Relaxed structures: V2CN

Films of V2CN with (110) faces were cut to different thicknesses. Each has the bulk's composition, and bare surfaces. Indices refer to the conventional cell of the ordered crystal (P4/mmm). On the cubic axes of the simpler crystal in which C and N aren't told apart, (110) is of the type {100}. The in-plane lattice was held at the bulk's, and all atoms relaxed.

The (110) surface of V2CN (P4/mmm), 4.1 Å film, relaxed in PBE (VASP):
8
Lattice="4.1396 0 0 0 4.1367 0 0 0 15.0663" pbc="T T F"
C 2.07 2.068 6.444
N 0 0 6.484
V 2.07 0 6.598
V 0 2.068 6.628
V 0 0 8.438
V 2.07 2.068 8.469
C 2.07 0 8.623
N 0 2.068 8.582

The (110) surface of V2CN (P4/mmm), 6.2 Å film, relaxed in PBE (VASP):
12
Lattice="4.1396 0 0 0 4.1367 0 0 0 17.1327" pbc="T T F"
C 2.07 2.068 6.392
N 0 0 6.465
V 2.07 0 6.632
V 0 2.068 6.658
V 0 0 8.566
C 2.07 0 8.566
N 0 2.068 8.566
V 2.07 2.068 8.566
V 2.07 0 10.5
V 0 2.068 10.475
N 0 0 10.668
C 2.07 2.068 10.74

The (110) surface of V2CN (P4/mmm), 8.3 Å film, relaxed in PBE (VASP):
16
Lattice="4.1396 0 0 0 4.1367 0 0 0 19.199" pbc="T T F"
N 0 0 6.447
C 2.07 2.068 6.386
V 2.07 0 6.595
V 0 2.068 6.63
V 0 0 8.486
C 2.07 0 8.534
N 0 2.068 8.566
V 2.07 2.068 8.585
N 0 0 10.633
V 2.07 0 10.614
V 0 2.068 10.713
C 2.07 2.068 10.665
V 0 0 12.569
V 2.07 2.068 12.604
C 2.07 0 12.813
N 0 2.068 12.752

The (110) surface of V2CN (P4/mmm), 10.3 Å film, relaxed in PBE (VASP):
20
Lattice="4.1396 0 0 0 4.1367 0 0 0 21.2654" pbc="T T F"
C 2.07 2.068 6.383
N 0 0 6.457
V 2.07 0 6.62
V 0 2.068 6.659
V 0 0 8.55
C 2.07 0 8.554
N 0 2.068 8.574
V 2.07 2.068 8.597
N 0 0 10.633
V 2.07 0 10.633
V 0 2.068 10.633
C 2.07 2.068 10.633
V 0 0 12.715
C 2.07 0 12.711
N 0 2.068 12.691
V 2.07 2.068 12.669
V 2.07 0 14.645
V 0 2.068 14.606
N 0 0 14.808
C 2.07 2.068 14.883

The (110) surface of V2CN (P4/mmm), 10.3 Å film, relaxed in LDA (CP2K):
20
Lattice="4.071 0 0 0 4.0647 0 0 0 21.2654" pbc="T T F"
N 0 0 6.539
C 2.035 2.032 6.46
V 2.035 0 6.682
V 0 2.032 6.724
V 0 0 8.593
C 2.035 0 8.587
N 0 2.032 8.609
V 2.035 2.032 8.629
N 0 0 10.633
V 2.035 0 10.633
V 0 2.032 10.633
C 2.035 2.032 10.633
V 2.035 2.032 12.636
V 0 0 12.672
C 2.035 0 12.679
N 0 2.032 12.657
V 0 2.032 14.541
V 2.035 0 14.583
N 0 0 14.726
C 2.035 2.032 14.805
